Crystal record: W3SeS4Te (Cm)

This crystal was modelled from W3S5Te (Cm; itself made from WS2 by substitution) by replacing 20% of the S by Se in an ordered pattern.

How was it computed?
HSE06+D3: hybrid DFT (VASP), gave the structure
r2SCAN+D3(BJ): meta-GGA DFT (VASP), relaxed for itself
PET-OMat-S+D3(BJ): machine-learned potential, relaxed for itself

Computing times, on virtual CPUs of a shared Intel Xeon server
Method | k-points | One run
HSE06+D3 (VASP) | 3×3×3 | not given
r2SCAN+D3(BJ) (VASP) | 5×5×4 | not given
GLLB-SC (GPAW) | 5×5×4 | 2.5 min on 2 CPUs
LC-ωPBE (VASP) | 3×3×2 | not given
PET-OMat-S+D3(BJ) | n/a | under 1 s on 1 CPU
One run is the wall time to compute the 9-atom cell from scratch, at fixed geometry with those k-points, plus any analysis of its bands, orbitals and charges, which differs between methods. Semilocal runs correct the energies, forces and stresses of HSE06+D3 (VASP) for a coarse k-mesh, and a single run's time leaves them out.

Spin-orbit coupling is left out of the properties listed below, though the crystal holds Te and W. The formation energy's elemental references include the S8 molecule. HSE06+D3 (VASP): In tests on layered crystals, this functional mostly had a layer's own lattice within 1%, but put the layers 2 to 3% too far apart. The HSE06+D3 k-mesh is coarse, which can put its gap about 0.05 eV off.

Where are the atoms?
The crystal is monoclinic (Cm). Its primitive cell in extended XYZ format, in Å:
9
Lattice="2.7843 -4.8255 -0.0336 2.7843 4.8255 -0.0336 -1.9318 0 6.6382" pbc="T T T"
Se 3.739 0 1.606
S 1.763 -3.215 5.066
S 0.945 1.612 1.55
S 1.763 3.215 5.066
S 0.945 -1.612 1.55
Te 1.757 0 4.714
W 0.063 0 0.012
W 2.754 1.66 -0.019
W 2.754 -1.66 -0.019

What does the calculation predict?
Property | HSE06+D3 | r2SCAN+D3(BJ) | PET-OMat-S+D3(BJ)
Band gap (eV) | 1.43 | 0.94 | n/a
Formation energy (eV/atom) | n/a | −0.757 | −0.734
Volume per atom (Å³) | 19.75 | 19.86 | 19.39
Bulk modulus (GPa) | n/a | n/a | 55

In HSE06+D3 the gap is indirect. LC-ωPBE typically makes a semiconductor's gap 4.5 eV too wide. The hybrid LC-ωPBE in the program VASP disagrees on the band gap, giving 5.42 eV. The tight-binding model GFN1-xTB disagrees on the volume per atom, giving 17.73 Å³.

What is known of its stability?
At 0 K, PET-OMat-S+D3(BJ) finds no imaginary vibration in a supercell of 72 atoms. Its HSE06+D3 energy of mixing from W3S5Te and W3Se5Te in the Cm structure is −4 meV/atom.